Relaxed structures: GeSiN2O

One point defect at a time was put into GeSiN2O: O vacancy (next to 2 Si); Ge vacancy; Si-on-Ge antisite. The perfect cell has 30 atoms. Its lattice was held, and the atoms relaxed.

A neutral O vacancy (next to 2 Si) in GeSiN2O (Cm), 30-atom cell, relaxed in PBEsol (VASP):
29
Lattice="2.8402 4.5556 -5.0063 2.8402 -4.5556 -5.0063 -5.6149 0 -4.9692" pbc="T T T"
N -0.74 -1.838 -11.927
N -0.74 1.838 -11.927
O 1.503 0 -11.248
Ge -1.936 -2.944 -11.094
Ge 0.882 -1.651 -11.089
Ge 0.882 1.651 -11.089
Ge -1.936 2.944 -11.094
N 0.655 -2.251 -9.357
N 0.655 2.251 -9.357
N -2.175 -2.466 -9.334
N -2.175 2.466 -9.334
O -0.876 0 -9.025
O 4.545 0 -9.024
Si -0.819 -1.611 -8.646
Si -0.819 1.611 -8.646
N 2.055 -2.798 -6.955
N 2.055 2.798 -6.955
N -0.749 -1.838 -6.945
N -0.749 1.838 -6.945
O 1.515 0 -6.486
O -4.098 0 -6.326
Ge 0.887 -1.625 -6.156
Ge 0.887 1.625 -6.156
N 0.641 -1.968 -4.355
N 0.641 1.968 -4.355
Si 1.916 -2.956 -3.653
Si 1.916 2.956 -3.653
Si -0.867 -1.338 -3.646
Si -0.867 1.338 -3.646

A neutral Si-on-Ge antisite in GeSiN2O (Cm), 30-atom cell, relaxed in PBEsol (VASP):
30
Lattice="2.8402 4.5556 -5.0063 2.8402 -4.5556 -5.0063 -5.6149 0 -4.9692" pbc="T T T"
N -0.706 1.873 -11.956
N -0.73 -1.827 -11.934
O 1.526 -0.001 -11.4
Ge -1.951 -2.9 -11.099
Ge 0.891 -1.621 -11.119
Ge 0.911 1.628 -11.134
Ge -1.929 2.935 -11.109
N 0.681 -2.067 -9.354
N 0.675 2.07 -9.367
N -2.128 -2.486 -9.322
N -2.143 2.495 -9.34
O -1.039 -0.001 -8.99
O 4.588 0.01 -9.035
Si -0.819 -1.581 -8.618
Si -0.834 1.587 -8.641
N 2.091 2.625 -6.974
N 2.03 -2.634 -6.918
N -0.671 -1.856 -6.92
N -0.745 1.84 -6.943
O -4.199 0.02 -6.4
O 1.372 -0.088 -6.314
Si 0.853 -1.628 -6.122
Ge 0.857 1.587 -6.109
N 0.653 -2.068 -4.44
N 0.651 2.063 -4.344
O -1.061 0.002 -3.934
Si 1.953 -2.955 -3.678
Si -0.847 -1.599 -3.657
Si 1.956 2.982 -3.656
Si -0.867 1.596 -3.608
